Relaxed structures: Ti3W3C5

Biaxial strain was applied to Ti3W3C5 in the (001) plane. Positive strain is tensile. Indices refer to the conventional cell of the ordered crystal (Cm). The atoms and the rest of the lattice relaxed, so that the only stress is the imposed one.

Ti3W3C5 (Cm), +0.8% biaxial strain in the (001) plane, relaxed in PBEsol:
{"group": "Cm", "cell": {"a": 5.298, "b": 9.162, "c": 5.262, "beta": 109.68}, "sites": [["C", "2a", 0.0024, 0.5, 0.5029], ["C", "4b", 0.4988, 0.1654, 0.997], ["C", "4b", 0.4998, 0.3345, 0.503], ["Ti", "2a", 0.2652, 0, 0.7343], ["Ti", "4b", 0.2391, 0.3228, 0.7457], ["W", "2a", 0.2372, 0.5, 0.2638], ["W", "4b", 0.2599, 0.176, 0.2538]]}

Ti3W3C5 (Cm), +1.6% biaxial strain in the (001) plane, relaxed in PBEsol:
{"group": "Cm", "cell": {"a": 5.34, "b": 9.234, "c": 5.246, "beta": 109.91}, "sites": [["C", "2a", 0.0019, 0.5, 0.5024], ["C", "4b", 0.4988, 0.1655, 0.9974], ["C", "4b", 0.4998, 0.335, 0.5025], ["Ti", "2a", 0.2655, 0, 0.7327], ["Ti", "4b", 0.2384, 0.3222, 0.7458], ["W", "2a", 0.2356, 0.5, 0.2649], ["W", "4b", 0.2614, 0.177, 0.2543]]}

Ti3W3C5 (Cm), +2.4% biaxial strain in the (001) plane, relaxed in PBEsol:
{"group": "Cm", "cell": {"a": 5.382, "b": 9.307, "c": 5.229, "beta": 110.16}, "sites": [["C", "2a", 0.4987, 0, 0.4983], ["C", "4b", 0, 0.1645, 0.4979], ["C", "4b", 0.0011, 0.3344, 0.0022], ["Ti", "2a", 0.2344, 0.5, 0.269], ["Ti", "4b", 0.2623, 0.1783, 0.254], ["W", "2a", 0.266, 0, 0.734], ["W", "4b", 0.2371, 0.322, 0.7452]]}

Ti3W3C5 (Cm), +2.4% biaxial strain in the (001) plane, other dimensions held, relaxed in PBEsol:
{"group": "Cm", "cell": {"a": 5.382, "b": 9.307, "c": 5.296, "beta": 109.86}, "sites": [["C", "2a", 0.0009, 0.5, 0.5012], ["C", "4b", 0.499, 0.1657, 0.9983], ["C", "4b", 0.4999, 0.3357, 0.5019], ["Ti", "2a", 0.2656, 0, 0.7292], ["Ti", "4b", 0.2368, 0.3211, 0.7457], ["W", "2a", 0.2323, 0.5, 0.2664], ["W", "4b", 0.2648, 0.1793, 0.2558]]}
